Relaxed structures: Fe

Films of Fe with (111) faces were cut to different thicknesses. Each has the bulk's composition, and bare surfaces. The in-plane lattice was held at the bulk's, and all atoms relaxed.

The (111) surface of Fe (Im-3m), 4.1 Å film, spin-polarized, relaxed in PBE (GPAW):
5
Lattice="4.0153 0 0 -2.0077 3.4774 0 0 0 16.2823" pbc="T T F"
Fe 2.008 1.159 6.583
Fe 0 2.318 7.385
Fe 0 0 8.141
Fe 2.008 1.159 8.898
Fe 0 2.318 9.7

The (111) surface of Fe (Im-3m), 5.7 Å film, spin-polarized, relaxed in PBE (GPAW):
7
Lattice="4.0153 0 0 -2.0077 3.4774 0 0 0 17.9234" pbc="T T F"
Fe 2.008 1.159 6.558
Fe 0 2.318 7.376
Fe 0 0 8.023
Fe 2.008 1.159 8.962
Fe 0 2.318 9.9
Fe 0 0 10.548
Fe 2.008 1.159 11.365

The (111) surface of Fe (Im-3m), 6.6 Å film, spin-polarized, relaxed in PBE (GPAW):
8
Lattice="4.0153 0 0 -2.0077 3.4774 0 0 0 18.744" pbc="T T F"
Fe 2.008 1.159 6.566
Fe 0 2.318 7.363
Fe 0 0 8.019
Fe 2.008 1.159 8.956
Fe 0 2.318 9.788
Fe 0 0 10.725
Fe 2.008 1.159 11.381
Fe 0 2.318 12.178
